Relaxed structures: Pb4SnSe5

The amount of Sb in Pb4SnSe5 was varied, by putting it in place of one Pb atom (site 1 of 2) in cells of 30 and 10 atoms. In each cell the atoms and the lattice relaxed.

Sb substituting for Pb (site 1 of 2) in Pb4SnSe5 (R-3m), 8.33% Sb, relaxed in PBEsol (VASP):
30
Lattice="-6.3571 -3.6703 -0.0392 6.3939 -3.7341 0.0196 2.1993 1.2698 17.6961" pbc="T T T"
Se 0.025 -2.461 1.603
Se -4.232 -2.447 1.629
Se 4.266 -2.485 1.668
Pb 0.041 -4.934 3.474
Pb 4.285 -4.945 3.494
Pb 2.156 -1.23 3.495
Se -2.087 -3.68 5.236
Se 2.164 -3.707 5.255
Se 6.409 -3.719 5.275
Pb -4.204 -2.431 7.035
Pb 4.293 -2.468 7.074
Pb 0.045 -2.449 7.058
Se 0.057 -4.913 8.839
Se -2.082 -1.207 8.839
Se 2.161 -1.228 8.899
Pb -2.038 -3.652 10.625
Pb 2.193 -3.698 10.637
Pb 6.432 -3.699 10.656
Se -4.186 -2.516 12.474
Se 0.149 -2.389 12.471
Se 4.229 -2.409 12.513
Pb 0.093 -4.897 14.184
Pb -2.051 -1.184 14.184
Sb 2.196 -1.207 14.232
Se -2.113 -3.695 15.926
Se 2.221 -3.561 15.925
Se 0.17 -0.009 15.925
Sn -4.149 -2.396 17.652
Sn 0.081 -2.429 17.663
Sn 4.351 -2.438 17.691

Sb substituting for Pb (site 1 of 2) in Pb4SnSe5 (R-3m), 25% Sb, relaxed in PBEsol (VASP):
10
Lattice="4.3468 0 0 -2.1734 -3.7644 0 0 2.5096 -16.7654" pbc="T T T"
Se 0 0 -15.306
Pb 2.173 1.255 -13.507
Se 2.173 -1.255 -11.787
Pb 0 0 -10.042
Se 0 -2.51 -8.274
Pb 2.173 -1.255 -6.585
Se 0 0 -4.784
Sb 0 -2.51 -3.277
Se 2.173 -1.255 -1.784
Sn 0 0 -0.097
